Relaxed structures: Pb6S3Se2Te

Films of Pb6S3Se2Te with (100) faces were cut to different thicknesses. Each has the bulk's composition, and bare surfaces. Indices refer to the conventional cell of the ordered crystal (C2/m). The in-plane lattice was held at the bulk's, and all atoms relaxed.

Pb6S3Se2Te (C2/m), relaxed in PBEsol (GPAW):
{"group": "C2/m", "cell": {"a": 14.16, "b": 4.274, "c": 12.141, "beta": 115.22}, "sites": [["Pb", "4i", 0.001, 0, 0.7409], ["Pb", "4i", 0.1622, 0.5, 0.5839], ["Pb", "4i", 0.1816, 0.5, 0.0889], ["S", "2c", 0, 0, 0.5], ["S", "4i", 0.16, 0.5, 0.8277], ["Se", "4i", 0.1696, 0.5, 0.3334], ["Te", "2a", 0, 0, 0]]}

The (100) surface of Pb6S3Se2Te (C2/m), 6.4 Å film, relaxed in PBEsol (GPAW):
12
Lattice="12.1403 0 0 0 4.2737 0 0 0 17.6632" pbc="T T F"
Se 5.932 0 6.501
Pb 3.26 0 6.588
Pb 9.46 0 6.922
S 11.992 0 7.091
Pb 6.133 2.137 8.616
Te 3.018 2.137 8.832
S 9.088 2.137 8.832
Pb 12.042 2.137 9.048
S 6.183 0 10.572
Pb 8.715 0 10.741
Pb 2.775 0 11.075
Se 0.103 0 11.162

The (100) surface of Pb6S3Se2Te (C2/m), 12.8 Å film, relaxed in PBEsol (GPAW):
24
Lattice="12.1403 0 0 0 4.2737 0 0 0 24.0783" pbc="T T F"
Pb 3.11 0 6.649
Se 5.963 0 6.639
Pb 9.268 0 6.688
S 11.976 0 6.993
S 9 2.137 8.404
Pb 6.133 2.137 8.546
Te 2.923 2.137 8.734
Pb 11.939 2.137 8.731
Pb 9.001 0 10.918
S 6.038 0 10.978
Se 0.002 0 11.248
Pb 3.036 0 11.297
Pb 6.016 2.137 12.781
Se 9.05 2.137 12.831
S 3.015 2.137 13.1
Pb 0.051 2.137 13.16
Te 6.13 0 15.344
Pb 9.254 0 15.347
Pb 2.92 0 15.532
S 0.053 0 15.675
S 9.217 2.137 17.085
Se 3.09 2.137 17.439
Pb 5.943 2.137 17.429
Pb 11.925 2.137 17.39

The (100) surface of Pb6S3Se2Te (C2/m), 19.2 Å film, relaxed in PBEsol (GPAW):
36
Lattice="12.1403 0 0 0 4.2737 0 0 0 30.4933" pbc="T T F"
Pb 3.224 0 6.663
Se 6.009 0 6.673
Pb 9.316 0 6.852
S 11.98 0 6.92
Pb 6.159 2.137 8.64
S 9.054 2.137 8.64
Pb 12.007 2.137 8.708
Te 2.981 2.137 8.778
S 6.083 0 10.925
Pb 8.977 0 10.954
Se 0.011 0 11.08
Pb 2.987 0 11.241
Pb 5.995 2.137 12.872
Se 9.045 2.137 13.02
Pb 12.132 2.137 13.135
S 2.976 2.137 13.179
Te 6.035 0 15.247
Pb 9.189 0 15.24
S 12.105 0 15.247
Pb 2.881 0 15.253
S 9.095 2.137 17.314
Pb 12.079 2.137 17.358
Se 3.026 2.137 17.473
Pb 6.075 2.137 17.622
Pb 9.084 0 19.252
Se 12.06 0 19.414
Pb 3.093 0 19.539
S 5.987 0 19.568
Te 9.089 2.137 21.715
Pb 0.064 2.137 21.785
S 3.016 2.137 21.853
Pb 5.911 2.137 21.854
S 0.091 0 23.573
Pb 2.755 0 23.641
Se 6.061 0 23.82
Pb 8.847 0 23.831
